Computed properties of WS2O (Cmme)

This crystal was derived from WO3 (P4/nmm) by replacing 66.7% of the O by S in an ordered pattern.

How was it computed?
We optimised the atoms and lattice with plane-wave r2SCAN in VASP, keeping the symmetry. For comparison we relaxed it with PBEsol (Quantum ESPRESSO), the machine-learned potential PET-OMAD-S and the hybrid HSE06 (VASP).

Computing times, on virtual CPUs of a shared Intel Xeon server
Method | k-points | One run
r2SCAN (VASP) | 5×5×6 | not given
r2SCAN (GPAW) | 5×5×6 | 13 min on 8 CPUs
PBEsol (Quantum ESPRESSO) | 5×5×6 | not given
revTPSS (VASP) | 5×5×6 | not given
HSE06 (VASP) | 3×3×4 | not given
HSE12 (VASP) | 3×3×4 | not given
PET-OMAD-S | n/a | under 1 s on 1 CPU
One run is the wall time to compute the 8-atom cell from scratch, at fixed geometry with those k-points, plus any analysis of its bands, orbitals and charges, which differs between methods. Semilocal runs correct the energies, forces and stresses of HSE06 (VASP) and HSE12 (VASP) for a coarse k-mesh, and a single run's time leaves them out.

The cell's proportions changed by 46% as it relaxed. A machine-learned potential finds that this structure, once disturbed, distorts and gains at least 187 meV per atom. The formation energy's elemental references include the S8 molecule.

Where are the atoms?
The crystal is orthorhombic (Cmme). Its primitive cell in POSCAR format:
WS2O
1.0
5.7898 0.6687 0
0.6687 5.7898 0
0 0 5.7882
S O W
4 2 2
Direct
0.5 0 0.4568
0 0.5 0.5432
0.25 0.75 0
0.75 0.25 0
0.75 0.75 0
0.25 0.25 0
0.5 0 0.0913
0 0.5 0.9087

W has 2 O at 1.89 and 3 S at 2.12 to 2.34 Å.

What is known of its stability?
At 0 K, local-orbital PBEsol in the program SIESTA finds it unstable, with imaginary vibration at the zone centre (down to 133i cm⁻¹).

What does the calculation predict?
Formation energy (eV/atom): r2SCAN gives −0.889, PBEsol gives −0.776, HSE06 gives −0.724
Volume per atom (Å³): r2SCAN gives 23.93, PBEsol gives 22.78, PET-OMAD-S gives 22.08, HSE06 gives 26.36
Bulk modulus (GPa): r2SCAN gives 35, PBEsol gives 38
Shear modulus (GPa): r2SCAN gives 24, PBEsol gives 25
Debye temperature from elasticity (K): r2SCAN gives 261, PBEsol gives 267

It has no band gap in r2SCAN.